Orthorhombic Co6NiPd from first principles

Co6NiPd was modelled from Co3Pd (Imm2; itself made from Co by substitution) by making a 2 + 2 superlattice of Pd and Ni (010) planes ({0001} on the underlying hexagonal axes).

Method
VASP relaxed the cell in PBEsol, with PBE PAW potentials (Co, Ni, Pd), a 450 eV cutoff, Gaussian smearing of 0.1 eV. That geometry also served for r2SCAN+rVV10 (VASP). A copy was also relaxed with the machine-learned potential SevenNet-l3i5.

Computing times, on virtual CPUs of a shared Intel Xeon server
Method | k-points | One run
PBEsol (VASP) | 12×7×2 | 4.3 min on 16 CPUs
r2SCAN+rVV10 (VASP) | 12×7×2 | 18 min on 16 CPUs
SevenNet-l3i5 | n/a | 1 s on 1 CPU
One run is the wall time to compute the 16-atom cell from scratch, at fixed geometry with those k-points, plus any analysis of its bands, orbitals and charges, which differs between methods.

The density of states is a broadened average over interpolated bands, and can be 20% or more from the value at the Fermi level itself. The spins were started parallel, and another order may lie lower. The k-mesh alone can make changes of about 3% in the density of states, so its trend here is hardly resolved.

Structure
The crystal is orthorhombic, Pmn21 (No. 31), with a = 2.519 Å, b = 16.119 Å, c = 4.326 Å. Its sites are Co 2a (0, 0.4994, 0.333), 2a (0, 0.9968, 0.327), 2a (0, 0.7444, 0.327), 2a (0, 0.2590, 0.337), 2a (0, 0.6219, 0.666), 2a (0, 0.1279, 0.668); Ni 2a (0, 0.3786, 0.670); Pd 2a (0, 0.8713, 0.672).

Stability
At 0 K, SevenNet-l3i5 finds it unstable, with imaginary vibration at the zone centre (down to 36i cm⁻¹). In PBEsol it is unstable against its elements.

Properties
Property | PBEsol | SevenNet-l3i5 | r2SCAN+rVV10
Formation energy (eV/atom) | 0.053 | 0.028 | n/a
Spin moment per atom (μB) | 1.38 | n/a | 1.49
Volume per atom (Å³) | 10.98 | 11.54 | n/a
Density of states within 0.4 eV of E_F (states/eV per atom) | 0.98 | n/a | 0.82

It has no band gap in PBEsol, and the states at the Fermi level are mainly Co d. Local-orbital PBEsol in the program CP2K has no result, as it didn't converge within the allowed steps.